Relaxed structures: In2SeS

A second layer was laid on a sheet of In2SeS, in different stackings. The atoms and the in-plane lattice relaxed, and the threefold axis kept the layers from sliding.

A sheet of In2SeS, relaxed in PBE+D3(BJ) (GPAW):
4
Lattice="3.9359 0 0 -1.9679 3.4086 0 0 0 18.2601" pbc="T T F"
Se 0 0 6.491
In 0 2.272 7.832
In 0 2.272 10.62
S 0 0 11.775

A sheet of In2SeS, two layers, parallel, Se over S, relaxed in PBE+D3(BJ) (GPAW):
8
Lattice="3.9327 0 0 -1.9663 3.4058 0 0 0 27.2784" pbc="T T F"
Se 0 0 6.529
In 0 2.271 7.872
In 0 2.271 10.658
S 0 0 11.812
Se 0 0 15.465
In 0 2.271 16.807
In 0 2.271 19.595
S 0 0 20.751

A sheet of In2SeS, two layers, parallel, Se over a hollow, relaxed in PBE+D3(BJ) (GPAW):
8
Lattice="3.9394 0 0 -1.9697 3.4116 0 0 0 26.5784" pbc="T T F"
Se 0 0 6.558
In 0 2.274 7.897
In 0 2.274 10.683
S 0 0 11.83
Se 1.97 1.137 14.748
In 0 0 16.082
In 0 0 18.87
S 1.97 1.137 20.022

A sheet of In2SeS, two layers, turned 180°, Se over In, relaxed in PBE+D3(BJ) (GPAW):
8
Lattice="3.9389 0 0 -1.9695 3.4112 0 0 0 26.5784" pbc="T T F"
Se 0 0 6.525
In 0 2.274 7.864
In 0 2.274 10.651
S 0 0 11.798
Se 0 2.274 14.781
In 0 0 16.114
In 0 0 18.901
S 0 2.274 20.054

A sheet of In2SeS, two layers, turned 180°, Se over S, relaxed in PBE+D3(BJ) (GPAW):
8
Lattice="3.9327 0 0 -1.9663 3.4058 0 0 0 27.2784" pbc="T T F"
Se 0 0 6.532
In 0 2.271 7.874
In 0 2.271 10.66
S 0 0 11.815
Se 0 0 15.463
In 1.966 1.135 16.805
In 1.966 1.135 19.592
S 0 0 20.749
